Relaxed structures: HfCr2

One point defect at a time was put into HfCr2: Cr vacancy; Hf vacancy. The perfect cell has 24 atoms. Its lattice was held, and the atoms relaxed.

HfCr2 (Fd-3m), relaxed in revTPSS (VASP):
{"group": "Fd-3m", "origin": 2, "cell": {"a": 6.997}, "sites": [["Cr", "16c", 0, 0, 0], ["Hf", "8b", 0.125, 0.125, 0.625]]}

HfCr2 (Fd-3m), relaxed in mBEEF (VASP):
{"group": "Fd-3m", "origin": 2, "cell": {"a": 6.97}, "sites": [["Cr", "16c", 0, 0, 0], ["Hf", "8b", 0.125, 0.125, 0.625]]}

A neutral Cr vacancy in HfCr2 (Fd-3m), 24-atom cell, relaxed in r2SCAN (our DFT code):
{"group": "R-3m", "cell": {"a": 9.976, "c": 12.218}, "sites": [["Cr", "9e", 0, 0.5, 0], ["Cr", "18g", 0, 0.2512, 0.5], ["Cr", "18h", 0.0797, 0.1594, 0.1676], ["Hf", "6c", 0, 0, 0.3759], ["Hf", "18h", 0.004, 0.502, 0.375]]}

A neutral Cr vacancy in HfCr2 (Fd-3m), 24-atom cell, relaxed in PBEsol (our DFT code):
{"group": "R-3m", "cell": {"a": 9.907, "c": 12.134}, "sites": [["Cr", "9e", 0, 0.5, 0], ["Cr", "18g", 0, 0.2513, 0.5], ["Cr", "18h", 0.0799, 0.1598, 0.1665], ["Hf", "6c", 0, 0, 0.3757], ["Hf", "18h", 0.0037, 0.5018, 0.3749]]}

A neutral Cr vacancy in HfCr2 (Fd-3m), 24-atom cell, relaxed in revTPSS (VASP):
{"group": "R-3m", "cell": {"a": 9.896, "c": 12.12}, "sites": [["Cr", "9e", 0, 0.5, 0], ["Cr", "18g", 0, 0.2513, 0.5], ["Cr", "18h", 0.08, 0.1599, 0.1666], ["Hf", "6c", 0, 0, 0.3756], ["Hf", "18h", 0.0036, 0.5018, 0.375]]}

A neutral Cr vacancy in HfCr2 (Fd-3m), 24-atom cell, relaxed in mBEEF (VASP):
{"group": "R-3m", "cell": {"a": 9.857, "c": 12.073}, "sites": [["Cr", "9e", 0, 0.5, 0], ["Cr", "18g", 0, 0.2512, 0.5], ["Cr", "18h", 0.0794, 0.1588, 0.1674], ["Hf", "6c", 0, 0, 0.3758], ["Hf", "18h", 0.0034, 0.5017, 0.375]]}

A neutral Hf vacancy in HfCr2 (Fd-3m), 24-atom cell, relaxed in r2SCAN (our DFT code):
{"group": "P-43m", "cell": {"a": 7.054}, "sites": [["Cr", "4e", 0.1241, 0.1241, 0.8759], ["Cr", "12i", 0.1229, 0.3726, 0.6274], ["Hf", "3d", 0, 0, 0.5], ["Hf", "4e", 0.2577, 0.2577, 0.2577]]}

A neutral Hf vacancy in HfCr2 (Fd-3m), 24-atom cell, relaxed in PBEsol (our DFT code):
{"group": "P-43m", "cell": {"a": 7.006}, "sites": [["Cr", "4e", 0.1239, 0.1239, 0.8761], ["Cr", "12i", 0.1233, 0.3729, 0.6271], ["Hf", "3d", 0, 0, 0.5], ["Hf", "4e", 0.2583, 0.2583, 0.2583]]}

A neutral Hf vacancy in HfCr2 (Fd-3m), 24-atom cell, relaxed in revTPSS (VASP):
{"group": "P-43m", "cell": {"a": 6.997}, "sites": [["Cr", "4e", 0.124, 0.124, 0.876], ["Cr", "12i", 0.1231, 0.3729, 0.6271], ["Hf", "3d", 0, 0, 0.5], ["Hf", "4e", 0.2585, 0.2585, 0.2585]]}

A neutral Hf vacancy in HfCr2 (Fd-3m), 24-atom cell, relaxed in mBEEF (VASP):
{"group": "P-43m", "cell": {"a": 6.97}, "sites": [["Cr", "4e", 0.1238, 0.1238, 0.8762], ["Cr", "12i", 0.1229, 0.3726, 0.6274], ["Hf", "3d", 0, 0, 0.5], ["Hf", "4e", 0.2603, 0.2603, 0.2603]]}
